Relaxed structures: TiTaRe2

Films of TiTaRe2 with (110) faces were cut to different thicknesses. Each has the bulk's composition, and bare surfaces. The in-plane lattice was held at the bulk's, and all atoms relaxed.

The (110) surface of TiTaRe2 (Fm-3m), 4.5 Å film, relaxed in PBE (GPAW):
8
Lattice="4.4728 0 0 0 6.3255 0 0 0 15.237" pbc="T T F"
Ta 2.236 0 6.543
Ti 2.236 3.163 6.524
Re 0 1.573 6.619
Re 0 4.752 6.619
Re 2.236 1.589 8.618
Re 2.236 4.736 8.618
Ti 0 0 8.712
Ta 0 3.163 8.694

The (110) surface of TiTaRe2 (Fm-3m), 6.7 Å film, relaxed in PBE (GPAW):
12
Lattice="4.4728 0 0 0 6.3255 0 0 0 17.4739" pbc="T T F"
Ta 2.236 0 6.549
Ti 2.236 3.163 6.492
Re 0 1.573 6.586
Re 0 4.752 6.586
Ti 0 0 8.737
Re 2.236 1.577 8.737
Ta 0 3.163 8.737
Re 2.236 4.749 8.737
Ta 2.236 0 10.924
Re 0 1.573 10.888
Re 0 4.752 10.888
Ti 2.236 3.163 10.981

The (110) surface of TiTaRe2 (Fm-3m), 8.9 Å film, relaxed in PBE (GPAW):
16
Lattice="4.4728 0 0 0 6.3255 0 0 0 19.7109" pbc="T T F"
Ti 2.236 3.163 6.527
Ta 2.236 0 6.555
Re 0 1.58 6.582
Re 0 4.746 6.582
Ti 0 0 8.728
Re 2.236 1.578 8.74
Ta 0 3.163 8.729
Re 2.236 4.747 8.74
Ta 2.236 0 10.982
Re 0 1.584 10.971
Ti 2.236 3.163 10.983
Re 0 4.741 10.971
Re 2.236 1.583 13.128
Re 2.236 4.742 13.128
Ti 0 0 13.184
Ta 0 3.163 13.156
